Relaxed structures: TaCr2

In TaCr2, every Ta atom was replaced by V, Zr or W. Each began in the structure of TaCr2, and the atoms and the lattice relaxed within its symmetry.

TaCr2 (Fd-3m), relaxed in SCAN+rVV10 (VASP):
{"group": "Fd-3m", "origin": 2, "cell": {"a": 6.839}, "sites": [["Cr", "16d", 0, 0, 0.5], ["Ta", "8a", 0.125, 0.125, 0.125]]}

VCr2 (Fd-3m), relaxed in SCAN+rVV10 (VASP):
{"group": "Fd-3m", "origin": 2, "cell": {"a": 6.615}, "sites": [["Cr", "16d", 0, 0, 0.5], ["V", "8a", 0.125, 0.125, 0.125]]}

ZrCr2 (Fd-3m), relaxed in SCAN+rVV10 (VASP):
{"group": "Fd-3m", "origin": 2, "cell": {"a": 7.059}, "sites": [["Cr", "16d", 0, 0, 0.5], ["Zr", "8a", 0.125, 0.125, 0.125]]}

WCr2 (Fd-3m), relaxed in LDA (GPAW):
{"group": "Fd-3m", "origin": 2, "cell": {"a": 6.678}, "sites": [["Cr", "16d", 0, 0, 0.5], ["W", "8a", 0.125, 0.125, 0.125]]}

WCr2 (Fd-3m), relaxed in SCAN+rVV10 (VASP):
{"group": "Fd-3m", "origin": 2, "cell": {"a": 6.714}, "sites": [["Cr", "16d", 0, 0, 0.5], ["W", "8a", 0.125, 0.125, 0.125]]}

ZrCr2 (Fd-3m), held on the lattice of TaCr2, spin-polarized, relaxed in r2SCAN (our DFT code):
{"group": "Fd-3m", "origin": 2, "cell": {"a": 6.894}, "sites": [["Cr", "16d", 0, 0, 0.5], ["Zr", "8a", 0.125, 0.125, 0.125]]}

ZrCr2 (Fd-3m), held on the lattice of TaCr2, spin-polarized, relaxed in PBEsol (our DFT code):
{"group": "Fd-3m", "origin": 2, "cell": {"a": 6.857}, "sites": [["Cr", "16d", 0, 0, 0.5], ["Zr", "8a", 0.125, 0.125, 0.125]]}

ZrCr2 (Fd-3m), held on the lattice of TaCr2, spin-polarized, relaxed in SCAN+rVV10 (VASP):
{"group": "Fd-3m", "origin": 2, "cell": {"a": 6.839}, "sites": [["Cr", "16d", 0, 0, 0.5], ["Zr", "8a", 0.125, 0.125, 0.125]]}
